Relaxed structures: WSTe

In WSTe, a fraction x of the S atoms was replaced by Se. Every composition used one cell of 12 atoms with 4 of these sites, and the atoms and the lattice relaxed.

WSTe (Cm), relaxed in r2SCAN+rVV10 (our DFT code):
{"group": "Cm", "cell": {"a": 5.8, "b": 3.348, "c": 13.576, "beta": 98.2}, "sites": [["S", "2a", 0.2869, 0, 0.8609], ["S", "2a", 0.379, 0.5, 0.637], ["Te", "2a", 0.2953, 0.5, 0.3863], ["Te", "2a", 0.3706, 0, 0.1116], ["W", "2a", 0.0091, 0.5, 0.5274], ["W", "2a", 0.4903, 0.5, 0.9707]]}

WSTe (Cm), relaxed in rVV10 (our DFT code):
{"group": "Cm", "cell": {"a": 5.893, "b": 3.402, "c": 13.575, "beta": 98.33}, "sites": [["S", "2a", 0.2862, 0, 0.8587], ["S", "2a", 0.3798, 0.5, 0.6393], ["Te", "2a", 0.2948, 0.5, 0.3847], ["Te", "2a", 0.3711, 0, 0.1132], ["W", "2a", 0.0095, 0.5, 0.5283], ["W", "2a", 0.4899, 0.5, 0.9697]]}

WSTe (Cm), relaxed in optPBE-vdW (VASP):
{"group": "Cm", "cell": {"a": 5.873, "b": 3.39, "c": 13.877, "beta": 98.12}, "sites": [["S", "2a", 0.1215, 0, 0.3646], ["S", "2a", 0.2125, 0.5, 0.1375], ["Te", "2a", 0.1298, 0.5, 0.8896], ["Te", "2a", 0.2042, 0, 0.6124], ["W", "2a", 0.0097, 0, 0.0292], ["W", "2a", 0.4909, 0, 0.4728]]}

WSTe (Cm), relaxed in optB88-vdW (CP2K):
{"group": "Cm", "cell": {"a": 5.886, "b": 3.398, "c": 13.666, "beta": 98.25}, "sites": [["S", "2a", 0.1199, 0, 0.3605], ["S", "2a", 0.2141, 0.5, 0.1416], ["Te", "2a", 0.1304, 0.5, 0.8903], ["Te", "2a", 0.2036, 0, 0.6118], ["W", "2a", 0.0111, 0, 0.0326], ["W", "2a", 0.4895, 0, 0.4693]]}

W4SeS3Te4 (Pm), relaxed in rVV10 (our DFT code):
{"group": "Pm", "cell": {"a": 5.923, "b": 3.42, "c": 13.665, "beta": 98.3}, "sites": [["S", "1a", 0.1221, 0, 0.3636], ["S", "1b", 0.2114, 0.5, 0.1362], ["S", "1b", 0.6206, 0.5, 0.364], ["Se", "1a", 0.7168, 0, 0.1485], ["Te", "1a", 0.2051, 0, 0.6157], ["Te", "1a", 0.6293, 0, 0.8865], ["Te", "1b", 0.127, 0.5, 0.8824], ["Te", "1b", 0.7054, 0.5, 0.6159], ["W", "1a", 0.0138, 0, 0.0259], ["W", "1a", 0.4913, 0, 0.4738], ["W", "1b", 0.5034, 0.5, 0.0262], ["W", "1b", 0.9911, 0.5, 0.4734]]}

W4SeS3Te4 (Pm), relaxed in optB88-vdW (CP2K):
{"group": "Pm", "cell": {"a": 5.92, "b": 3.418, "c": 13.778, "beta": 98.21}, "sites": [["S", "1a", 0.1222, 0, 0.364], ["S", "1b", 0.2113, 0.5, 0.1358], ["S", "1b", 0.6207, 0.5, 0.3644], ["Se", "1a", 0.7168, 0, 0.1482], ["Te", "1a", 0.2038, 0, 0.6123], ["Te", "1a", 0.6307, 0, 0.8901], ["Te", "1b", 0.1283, 0.5, 0.8855], ["Te", "1b", 0.7042, 0.5, 0.6126], ["W", "1a", 0.0154, 0, 0.0278], ["W", "1a", 0.4905, 0, 0.4718], ["W", "1b", 0.5033, 0.5, 0.0282], ["W", "1b", 0.9904, 0.5, 0.4714]]}

W2SeSTe2 (Pm), relaxed in rVV10 (our DFT code):
{"group": "Pm", "cell": {"a": 5.953, "b": 3.439, "c": 13.742, "beta": 97.78}, "sites": [["S", "1b", 0.2033, 0.5, 0.1327], ["S", "1b", 0.629, 0.5, 0.3693], ["Se", "1a", 0.1279, 0, 0.3566], ["Se", "1a", 0.7078, 0, 0.1455], ["Te", "1a", 0.2078, 0, 0.6159], ["Te", "1a", 0.6269, 0, 0.886], ["Te", "1b", 0.1249, 0.5, 0.8819], ["Te", "1b", 0.7084, 0.5, 0.6203], ["W", "1a", 0.008, 0, 0.0238], ["W", "1a", 0.5032, 0, 0.4783], ["W", "1b", 0.498, 0.5, 0.0243], ["W", "1b", 0.9921, 0.5, 0.4774]]}

W2SeSTe2 (Pm), relaxed in optPBE-vdW (VASP):
{"group": "Pm", "cell": {"a": 5.933, "b": 3.427, "c": 14.06, "beta": 97.59}, "sites": [["S", "1b", 0.202, 0.5, 0.129], ["S", "1b", 0.6305, 0.5, 0.373], ["Se", "1a", 0.129, 0, 0.3607], ["Se", "1a", 0.7066, 0, 0.1414], ["Te", "1a", 0.2071, 0, 0.6131], ["Te", "1a", 0.6276, 0, 0.8889], ["Te", "1b", 0.1257, 0.5, 0.885], ["Te", "1b", 0.7077, 0.5, 0.6171], ["W", "1a", 0.0075, 0, 0.023], ["W", "1a", 0.5034, 0, 0.4792], ["W", "1b", 0.4976, 0.5, 0.0234], ["W", "1b", 0.9927, 0.5, 0.4784]]}

W2SeSTe2 (Pm), relaxed in optB88-vdW (CP2K):
{"group": "Pm", "cell": {"a": 5.954, "b": 3.439, "c": 13.875, "beta": 97.61}, "sites": [["S", "1b", 0.2025, 0.5, 0.1318], ["S", "1b", 0.6298, 0.5, 0.3702], ["Se", "1a", 0.1287, 0, 0.3574], ["Se", "1a", 0.7071, 0, 0.1447], ["Te", "1a", 0.2063, 0, 0.6124], ["Te", "1a", 0.6284, 0, 0.8896], ["Te", "1b", 0.1263, 0.5, 0.8849], ["Te", "1b", 0.7072, 0.5, 0.6174], ["W", "1a", 0.0092, 0, 0.0254], ["W", "1a", 0.5035, 0, 0.4767], ["W", "1b", 0.4976, 0.5, 0.026], ["W", "1b", 0.9909, 0.5, 0.4758]]}

W4Se3STe4 (Pm), relaxed in rVV10 (our DFT code):
{"group": "Pm", "cell": {"a": 5.988, "b": 3.457, "c": 13.839, "beta": 98.32}, "sites": [["S", "1b", 0.2096, 0.5, 0.1301], ["Se", "1a", 0.1213, 0, 0.3617], ["Se", "1a", 0.7149, 0, 0.142], ["Se", "1b", 0.6195, 0.5, 0.3621], ["Te", "1a", 0.2067, 0, 0.6204], ["Te", "1a", 0.6289, 0, 0.8855], ["Te", "1b", 0.1265, 0.5, 0.8813], ["Te", "1b", 0.7072, 0.5, 0.6207], ["W", "1a", 0.0131, 0, 0.022], ["W", "1a", 0.4941, 0, 0.4823], ["W", "1b", 0.5017, 0.5, 0.0224], ["W", "1b", 0.9938, 0.5, 0.4818]]}

W4Se3STe4 (Pm), relaxed in optB88-vdW (CP2K):
{"group": "Pm", "cell": {"a": 5.992, "b": 3.459, "c": 13.99, "beta": 98.16}, "sites": [["S", "1b", 0.209, 0.5, 0.1288], ["Se", "1a", 0.1218, 0, 0.3628], ["Se", "1a", 0.7144, 0, 0.1409], ["Se", "1b", 0.6201, 0.5, 0.3632], ["Te", "1a", 0.205, 0, 0.6171], ["Te", "1a", 0.6307, 0, 0.889], ["Te", "1b", 0.1282, 0.5, 0.8843], ["Te", "1b", 0.7055, 0.5, 0.6174], ["W", "1a", 0.0145, 0, 0.0234], ["W", "1a", 0.4934, 0, 0.4809], ["W", "1b", 0.5016, 0.5, 0.0239], ["W", "1b", 0.9932, 0.5, 0.4804]]}

WSeTe (Cm), relaxed in r2SCAN+rVV10 (our DFT code):
{"group": "Cm", "cell": {"a": 5.922, "b": 3.419, "c": 13.893, "beta": 98.2}, "sites": [["Se", "2a", 0.1219, 0, 0.3662], ["Se", "2a", 0.2121, 0.5, 0.1358], ["Te", "2a", 0.1278, 0.5, 0.8837], ["Te", "2a", 0.2063, 0, 0.6183], ["W", "2a", 0.0062, 0, 0.0187], ["W", "2a", 0.4944, 0, 0.4833]]}

WSeTe (Cm), relaxed in rVV10 (our DFT code):
{"group": "Cm", "cell": {"a": 6.022, "b": 3.476, "c": 13.897, "beta": 98.34}, "sites": [["Se", "2a", 0.1211, 0, 0.364], ["Se", "2a", 0.2129, 0.5, 0.138], ["Te", "2a", 0.127, 0.5, 0.8815], ["Te", "2a", 0.2071, 0, 0.6206], ["W", "2a", 0.0063, 0, 0.0187], ["W", "2a", 0.4943, 0, 0.4832]]}

WSeTe (Cm), relaxed in optPBE-vdW (VASP):
{"group": "Cm", "cell": {"a": 6.001, "b": 3.464, "c": 14.218, "beta": 98.09}, "sites": [["Se", "2a", 0.2883, 0, 0.8658], ["Se", "2a", 0.3777, 0.5, 0.6322], ["Te", "2a", 0.2945, 0.5, 0.3827], ["Te", "2a", 0.3714, 0, 0.1152], ["W", "2a", 0.0057, 0.5, 0.5162], ["W", "2a", 0.4937, 0.5, 0.9818]]}

WSeTe (Cm), relaxed in optB88-vdW (CP2K):
{"group": "Cm", "cell": {"a": 6.029, "b": 3.48, "c": 14.057, "beta": 98.2}, "sites": [["Se", "2a", 0.1217, 0, 0.3654], ["Se", "2a", 0.2123, 0.5, 0.1367], ["Te", "2a", 0.1285, 0.5, 0.8848], ["Te", "2a", 0.2056, 0, 0.6173], ["W", "2a", 0.0068, 0, 0.02], ["W", "2a", 0.4938, 0, 0.482]]}
